Relaxed structures: BaRh6Ge4

One point defect at a time was put into BaRh6Ge4: Rh-on-Ge antisite (9-fold site); Ge vacancy (10-fold site); Rh vacancy (5-fold site). The perfect cell has 33 atoms. Its lattice was held, and the atoms relaxed.

BaRh6Ge4 (P-6m2), relaxed in r2SCAN:
{"group": "P-6m2", "cell": {"a": 7.247, "c": 3.897}, "sites": [["Ba", "1a", 0, 0, 0], ["Ge", "1c", "1/3", "2/3", 0], ["Ge", "3k", 0.4057, 0.2028, 0.5], ["Rh", "3j", 0.5333, 0.0665, 0], ["Rh", "3k", 0.204, 0.4079, 0.5]]}

BaRh6Ge4 (P-6m2), relaxed in PBEsol:
{"group": "P-6m2", "cell": {"a": 7.205, "c": 3.867}, "sites": [["Ba", "1a", 0, 0, 0], ["Ge", "1c", "1/3", "2/3", 0], ["Ge", "3k", 0.4038, 0.2019, 0.5], ["Rh", "3j", 0.5334, 0.0667, 0], ["Rh", "3k", 0.2038, 0.4075, 0.5]]}

BaRh6Ge4 (P-6m2), relaxed in r2SCAN+D3(BJ)-ATM:
{"group": "P-6m2", "cell": {"a": 7.226, "c": 3.886}, "sites": [["Ba", "1a", 0, 0, 0], ["Ge", "1c", "1/3", "2/3", 0], ["Ge", "3k", 0.4056, 0.2028, 0.5], ["Rh", "3j", 0.5332, 0.0664, 0], ["Rh", "3k", 0.2037, 0.4075, 0.5]]}

A neutral Rh-on-Ge antisite (9-fold site) in BaRh6Ge4 (P-6m2), 33-atom cell, relaxed in r2SCAN:
{"group": "R32", "cell": {"a": 12.552, "c": 11.69}, "sites": [["Ba", "9d", 0, 0.6686, 0], ["Ge", "6c", 0, 0, 0.3357], ["Ge", "9e", 0, 0.4635, 0.5], ["Ge", "18f", 0.0027, 0.4664, 0.1658], ["Rh", "3a", 0, 0, 0], ["Rh", "9d", 0, 0.2004, 0], ["Rh", "9e", 0, 0.8704, 0.5], ["Rh", "18f", 0.0001, 0.8723, 0.1664], ["Rh", "18f", 0.0002, 0.2002, 0.3329]]}

A neutral Rh-on-Ge antisite (9-fold site) in BaRh6Ge4 (P-6m2), 33-atom cell, relaxed in PBEsol:
{"group": "R32", "cell": {"a": 12.479, "c": 11.601}, "sites": [["Ba", "9d", 0, 0.6687, 0], ["Ge", "6c", 0, 0, 0.3357], ["Ge", "9e", 0, 0.4646, 0.5], ["Ge", "18f", 0.0023, 0.4671, 0.1656], ["Rh", "3a", 0, 0, 0], ["Rh", "9d", 0, 0.1998, 0], ["Rh", "9e", 0, 0.8702, 0.5], ["Rh", "18f", 0.0002, 0.2005, 0.6669], ["Rh", "18f", 0.0002, 0.8722, 0.1665]]}

A neutral Rh-on-Ge antisite (9-fold site) in BaRh6Ge4 (P-6m2), 33-atom cell, relaxed in r2SCAN+D3(BJ)-ATM:
{"group": "R32", "cell": {"a": 12.515, "c": 11.657}, "sites": [["Ba", "9d", 0, 0.6685, 0], ["Ge", "6c", 0, 0, 0.3357], ["Ge", "9e", 0, 0.4637, 0.5], ["Ge", "18f", 0.0026, 0.4664, 0.1658], ["Rh", "3a", 0, 0, 0], ["Rh", "9d", 0, 0.2003, 0], ["Rh", "9e", 0, 0.8702, 0.5], ["Rh", "18f", 0.0001, 0.872, 0.1665], ["Rh", "18f", 0.0001, 0.2002, 0.333]]}

A neutral Ge vacancy (10-fold site) in BaRh6Ge4 (P-6m2), 33-atom cell, relaxed in r2SCAN:
32
Lattice="3.6234 -6.276 -3.8968 -7.2469 0 -3.8968 3.6234 6.276 -3.8968" pbc="T T T"
Rh -1.416 -3.337 -7.779
Rh 1.435 -3.292 -7.85
Ge -3.606 -2.111 -7.771
Ge 3.596 -2.076 -7.794
Ba 0.028 -0.016 -7.794
Rh -3.625 0.407 -7.778
Rh -2.165 2.936 -7.809
Rh 2.182 2.895 -7.808
Rh 3.568 0.404 -7.737
Ge -1.263 -5.031 -5.873
Ge -5.032 1.28 -5.853
Ge -2.213 1.288 -5.855
Ge -3.614 3.768 -5.887
Rh -1.398 5.015 -5.903
Rh -3.587 -3.743 -5.846
Rh 3.693 -3.67 -5.849
Ge 0.102 -2.666 -5.817
Rh -5.037 -1.276 -5.845
Rh -2.175 -1.298 -5.845
Rh 2.205 -1.296 -5.788
Rh 5.039 -1.264 -5.849
Ge 2.176 1.246 -5.803
Ge 5.025 1.273 -5.835
Rh -0.009 2.544 -5.841
Ge 3.623 3.718 -5.837
Rh 1.401 4.912 -5.842
Ba 3.461 -6.153 -4.013
Rh -3.655 0.409 -3.968
Ge -3.598 -2.098 -3.919
Rh 2.179 2.926 -3.897
Rh 1.442 -3.315 -3.825
Ba -0.188 0.079 -3.781

A neutral Ge vacancy (10-fold site) in BaRh6Ge4 (P-6m2), 33-atom cell, relaxed in PBEsol:
32
Lattice="3.6024 -6.2395 -3.8669 -7.2048 0 -3.8669 3.6024 6.2395 -3.8669" pbc="T T T"
Rh 1.427 -3.286 -7.778
Rh -1.409 -3.321 -7.727
Ge -3.587 -2.1 -7.713
Ge 3.575 -2.064 -7.734
Ba 0.029 -0.017 -7.734
Rh -3.604 0.407 -7.72
Rh 3.559 0.407 -7.69
Rh -2.155 2.917 -7.748
Rh 2.172 2.88 -7.741
Rh -1.395 4.983 -5.853
Ge -1.275 -5.001 -5.826
Rh -3.564 -3.726 -5.8
Rh 3.651 -3.659 -5.805
Ge 0.091 -2.635 -5.775
Rh -5.006 -1.269 -5.8
Rh -2.157 -1.29 -5.801
Rh 5.007 -1.261 -5.804
Ge 2.156 1.236 -5.763
Ge -5.013 1.267 -5.806
Ge -2.188 1.272 -5.81
Ge 5.009 1.259 -5.791
Rh -0.007 2.534 -5.797
Ge 3.601 3.708 -5.795
Ge -3.595 3.755 -5.838
Rh 1.392 4.907 -5.796
Rh 2.192 -1.284 -5.748
Ba 3.448 -6.125 -3.978
Ge -3.577 -2.083 -3.888
Rh -3.621 0.411 -3.924
Rh 2.165 2.91 -3.867
Rh 1.436 -3.309 -3.81
Ba -0.176 0.076 -3.756

A neutral Ge vacancy (10-fold site) in BaRh6Ge4 (P-6m2), 33-atom cell, relaxed in r2SCAN+D3(BJ)-ATM:
32
Lattice="3.6128 -6.2575 -3.8856 -7.2255 0 -3.8856 3.6128 6.2575 -3.8856" pbc="T T T"
Rh -1.413 -3.328 -7.759
Rh 1.432 -3.286 -7.822
Ge 3.585 -2.07 -7.771
Ba 0.028 -0.016 -7.771
Rh -3.615 0.406 -7.756
Rh -2.158 2.927 -7.787
Rh 2.175 2.888 -7.783
Ge -3.596 -2.106 -7.75
Rh 3.562 0.403 -7.72
Ge -1.262 -5.014 -5.856
Ge -3.603 3.757 -5.869
Rh -1.398 5.001 -5.885
Rh -3.576 -3.736 -5.828
Rh 3.674 -3.666 -5.833
Ge 0.099 -2.657 -5.801
Rh -5.023 -1.271 -5.828
Rh -2.165 -1.293 -5.829
Rh 2.195 -1.29 -5.772
Rh 5.025 -1.262 -5.832
Ge 2.17 1.242 -5.788
Ge -5.017 1.276 -5.836
Ge -2.205 1.283 -5.838
Ge 5.012 1.268 -5.819
Rh -0.008 2.537 -5.825
Ge 3.612 3.707 -5.821
Rh 1.399 4.909 -5.824
Ba 3.451 -6.137 -4.002
Rh -3.64 0.408 -3.952
Ge -3.587 -2.09 -3.907
Rh 2.171 2.918 -3.886
Rh 1.439 -3.309 -3.819
Ba -0.185 0.079 -3.769

A neutral Rh vacancy (5-fold site) in BaRh6Ge4 (P-6m2), 33-atom cell, relaxed in r2SCAN:
32
Lattice="3.6234 -6.276 -3.8968 -7.2469 0 -3.8968 3.6234 6.276 -3.8968" pbc="T T T"
Rh 1.377 -3.304 -7.802
Ge -3.535 -2.143 -7.794
Ge 3.606 -2.097 -7.792
Ba -0.016 -0.011 -7.779
Rh 3.62 0.422 -7.792
Rh -2.179 2.93 -7.795
Rh -5.009 -1.295 -5.87
Ge -5.036 1.244 -5.854
Rh 0.002 2.565 -5.853
Ge -3.608 3.744 -5.852
Ge -1.423 -5.023 -5.838
Ge 1.389 -4.992 -5.847
Rh -3.602 -3.713 -5.842
Rh 3.619 -3.718 -5.847
Ge 0.028 -2.537 -5.836
Rh -2.217 -1.275 -5.843
Rh 2.24 -1.291 -5.821
Rh 5.038 -1.3 -5.848
Ge -2.229 1.293 -5.843
Ge 2.204 1.276 -5.847
Ge 5.05 1.269 -5.845
Ge 3.62 3.73 -5.843
Rh -1.401 4.993 -5.845
Rh 1.403 4.992 -5.838
Ba 3.625 -6.257 -3.911
Rh -1.434 -3.33 -3.944
Rh 1.479 -3.344 -3.876
Ge -3.628 -2.075 -3.899
Ba -0.017 0.01 -3.897
Rh 3.635 0.391 -3.917
Rh -3.697 0.459 -3.888
Rh 2.167 2.907 -3.849

A neutral Rh vacancy (5-fold site) in BaRh6Ge4 (P-6m2), 33-atom cell, relaxed in PBEsol:
32
Lattice="3.6024 -6.2395 -3.8669 -7.2048 0 -3.8669 3.6024 6.2395 -3.8669" pbc="T T T"
Rh 1.375 -3.288 -7.742
Ge -3.495 -2.142 -7.734
Ge 3.584 -2.082 -7.734
Ba -0.009 -0.002 -7.72
Rh 3.599 0.423 -7.735
Rh -2.17 2.911 -7.733
Ge -1.429 -4.988 -5.807
Ge 1.393 -4.97 -5.805
Rh -3.587 -3.694 -5.793
Rh 3.595 -3.7 -5.807
Ge 0.018 -2.51 -5.803
Rh -4.981 -1.286 -5.829
Rh -2.202 -1.264 -5.794
Rh 2.225 -1.283 -5.772
Rh 5.008 -1.286 -5.808
Ge -5.022 1.239 -5.798
Ge -2.204 1.278 -5.796
Ge 2.184 1.262 -5.801
Ge 5.03 1.256 -5.8
Rh 0.002 2.548 -5.807
Ge -3.6 3.732 -5.794
Ge 3.601 3.717 -5.799
Rh -1.398 4.967 -5.8
Rh 1.397 4.964 -5.794
Rh -1.424 -3.312 -3.912
Rh 1.471 -3.325 -3.852
Ge -3.61 -2.063 -3.867
Ba -0.01 0.006 -3.867
Rh 3.616 0.389 -3.882
Rh -3.669 0.454 -3.859
Rh 2.156 2.889 -3.822
Ba -0.003 0.009 -0.014

A neutral Rh vacancy (5-fold site) in BaRh6Ge4 (P-6m2), 33-atom cell, relaxed in r2SCAN+D3(BJ)-ATM:
32
Lattice="3.6128 -6.2575 -3.8856 -7.2255 0 -3.8856 3.6128 6.2575 -3.8856" pbc="T T T"
Rh 1.373 -3.295 -7.779
Ge -3.518 -2.141 -7.771
Ge 3.595 -2.09 -7.769
Ba -0.014 -0.009 -7.757
Rh 3.609 0.421 -7.77
Rh -2.172 2.922 -7.773
Rh -4.996 -1.289 -5.855
Ge -1.42 -5.005 -5.826
Ge 1.386 -4.978 -5.83
Rh -3.591 -3.705 -5.827
Rh 3.609 -3.71 -5.83
Ge 0.025 -2.529 -5.823
Rh -2.208 -1.27 -5.827
Rh 2.231 -1.286 -5.802
Rh 5.026 -1.295 -5.83
Ge -5.023 1.243 -5.834
Ge -2.221 1.289 -5.827
Ge 2.197 1.272 -5.83
Ge 5.035 1.265 -5.828
Rh 0.002 2.555 -5.835
Ge -3.601 3.732 -5.831
Ge 3.61 3.719 -5.827
Rh -1.4 4.98 -5.828
Rh 1.401 4.978 -5.822
Rh -1.431 -3.32 -3.932
Rh 1.475 -3.334 -3.867
Ge -3.618 -2.068 -3.888
Ba -0.016 0.009 -3.886
Rh 3.625 0.389 -3.905
Rh -3.686 0.458 -3.878
Rh 2.16 2.899 -3.839
Ba 0.001 0.016 -0.014
